Relaxed structures: Rb3KCu2P2

In Rb3KCu2P2, every P atom was replaced by As or Sb. Each began in the structure of Rb3KCu2P2, and the atoms and the lattice relaxed within its symmetry.

Rb3KCu2P2 (Pm), relaxed in PBEsol (GPAW):
{"group": "Pm", "cell": {"a": 6.178, "b": 5.843, "c": 6.427, "beta": 107.64}, "sites": [["Cu", "2c", 0.4732, 0.2488, 0.809], ["K", "1b", 0.2842, 0.5, 0.3057], ["P", "1a", 0.2518, 0, 0.5768], ["P", "1b", 0.6862, 0.5, 0.0446], ["Rb", "1a", 0.0075, 0, 0.9943], ["Rb", "1a", 0.6635, 0, 0.3244], ["Rb", "1b", 0.9419, 0.5, 0.6322]]}

Rb3KCu2P2 (Pm), relaxed in BEEF-vdW (VASP):
{"group": "Pm", "cell": {"a": 6.334, "b": 6.137, "c": 6.546, "beta": 107.94}, "sites": [["Cu", "2c", 0.4727, 0.2498, 0.809], ["K", "1b", 0.2847, 0.5, 0.3027], ["P", "1a", 0.2565, 0, 0.5816], ["P", "1b", 0.682, 0.5, 0.041], ["Rb", "1a", 0.0083, 0, 0.9937], ["Rb", "1a", 0.6624, 0, 0.3262], ["Rb", "1b", 0.942, 0.5, 0.6328]]}

Rb3KCu2As2 (Pm), relaxed in PBEsol (GPAW):
{"group": "Pm", "cell": {"a": 6.273, "b": 5.985, "c": 6.579, "beta": 107.52}, "sites": [["As", "1a", 0.2442, 0, 0.5684], ["As", "1b", 0.6936, 0.5, 0.0528], ["Cu", "2c", 0.4739, 0.2481, 0.809], ["K", "1b", 0.2859, 0.5, 0.3103], ["Rb", "1a", 0.0057, 0, 0.9901], ["Rb", "1a", 0.6604, 0, 0.3197], ["Rb", "1b", 0.9436, 0.5, 0.6367]]}

Rb3KCu2As2 (Pm), relaxed in r2SCAN (VASP):
{"group": "Pm", "cell": {"a": 6.287, "b": 6.061, "c": 6.678, "beta": 107.73}, "sites": [["As", "1a", 0.2509, 0, 0.5709], ["As", "1b", 0.6877, 0.5, 0.0507], ["Cu", "2c", 0.4739, 0.2487, 0.8089], ["K", "1b", 0.2818, 0.5, 0.3126], ["Rb", "1a", 0.0085, 0, 0.9898], ["Rb", "1a", 0.6636, 0, 0.3172], ["Rb", "1b", 0.9409, 0.5, 0.637]]}

Rb3KCu2As2 (Pm), relaxed in BEEF-vdW (VASP):
{"group": "Pm", "cell": {"a": 6.444, "b": 6.318, "c": 6.731, "beta": 107.86}, "sites": [["As", "1a", 0.2493, 0, 0.5726], ["As", "1b", 0.6893, 0.5, 0.05], ["Cu", "2c", 0.4733, 0.2498, 0.8083], ["K", "1b", 0.2865, 0.5, 0.309], ["Rb", "1a", 0.0062, 0, 0.9885], ["Rb", "1a", 0.6593, 0, 0.3203], ["Rb", "1b", 0.944, 0.5, 0.6389]]}

Rb3KCu2Sb2 (Pm), relaxed in PBEsol (GPAW):
{"group": "Pm", "cell": {"a": 6.507, "b": 6.373, "c": 6.892, "beta": 108.15}, "sites": [["Cu", "2c", 0.4761, 0.2438, 0.8099], ["K", "1b", 0.2927, 0.5, 0.3227], ["Rb", "1a", 0.6502, 0, 0.3066], ["Rb", "1a", 0.9957, 0, 0.9807], ["Rb", "1b", 0.9547, 0.5, 0.6472], ["Sb", "1a", 0.2355, 0, 0.5588], ["Sb", "1b", 0.7002, 0.5, 0.0601]]}

Rb3KCu2Sb2 (Pm), relaxed in BEEF-vdW (VASP):
{"group": "Pm", "cell": {"a": 6.681, "b": 6.73, "c": 7.072, "beta": 108.5}, "sites": [["Cu", "2c", 0.4747, 0.2505, 0.8084], ["K", "1b", 0.2931, 0.5, 0.3221], ["Rb", "1a", 0.6494, 0, 0.3051], ["Rb", "1a", 0.9942, 0, 0.9775], ["Rb", "1b", 0.9542, 0.5, 0.6498], ["Sb", "1a", 0.2426, 0, 0.5639], ["Sb", "1b", 0.6985, 0.5, 0.0607]]}

Rb3KCu2As2 (Pm), held on the lattice of Rb3KCu2P2, relaxed in HSE06 (VASP):
{"group": "Pm", "cell": {"a": 6.257, "b": 5.998, "c": 6.485, "beta": 107.76}, "sites": [["As", "1a", 0.2416, 0, 0.5672], ["As", "1b", 0.6991, 0.5, 0.0562], ["Cu", "2c", 0.4737, 0.2496, 0.8094], ["K", "1b", 0.2836, 0.5, 0.3026], ["Rb", "1a", 0.0061, 0, 0.9938], ["Rb", "1a", 0.6609, 0, 0.3252], ["Rb", "1b", 0.9426, 0.5, 0.6323]]}

Rb3KCu2As2 (Pm), held on the lattice of Rb3KCu2P2, relaxed in PBEsol (GPAW):
{"group": "Pm", "cell": {"a": 6.177, "b": 5.844, "c": 6.428, "beta": 107.64}, "sites": [["As", "1a", 0.2374, 0, 0.5633], ["As", "1b", 0.7023, 0.5, 0.0595], ["Cu", "2c", 0.4742, 0.249, 0.809], ["K", "1b", 0.2854, 0.5, 0.3043], ["Rb", "1a", 0.0064, 0, 0.9916], ["Rb", "1a", 0.6592, 0, 0.3245], ["Rb", "1b", 0.9423, 0.5, 0.6348]]}

Rb3KCu2As2 (Pm), held on the lattice of Rb3KCu2P2, relaxed in r2SCAN (VASP):
{"group": "Pm", "cell": {"a": 6.197, "b": 5.924, "c": 6.519, "beta": 107.99}, "sites": [["As", "1a", 0.2434, 0, 0.5658], ["As", "1b", 0.6966, 0.5, 0.057], ["Cu", "2c", 0.4743, 0.2493, 0.8088], ["K", "1b", 0.2824, 0.5, 0.3074], ["Rb", "1a", 0.0087, 0, 0.9917], ["Rb", "1a", 0.6615, 0, 0.3219], ["Rb", "1b", 0.9402, 0.5, 0.6347]]}

Rb3KCu2As2 (Pm), held on the lattice of Rb3KCu2P2, relaxed in BEEF-vdW (VASP):
{"group": "Pm", "cell": {"a": 6.336, "b": 6.139, "c": 6.544, "beta": 107.94}, "sites": [["As", "1a", 0.2409, 0, 0.5668], ["As", "1b", 0.6995, 0.5, 0.057], ["Cu", "2c", 0.4736, 0.2501, 0.8089], ["K", "1b", 0.2869, 0.5, 0.3033], ["Rb", "1a", 0.0055, 0, 0.9904], ["Rb", "1a", 0.6576, 0, 0.3247], ["Rb", "1b", 0.9438, 0.5, 0.6359]]}
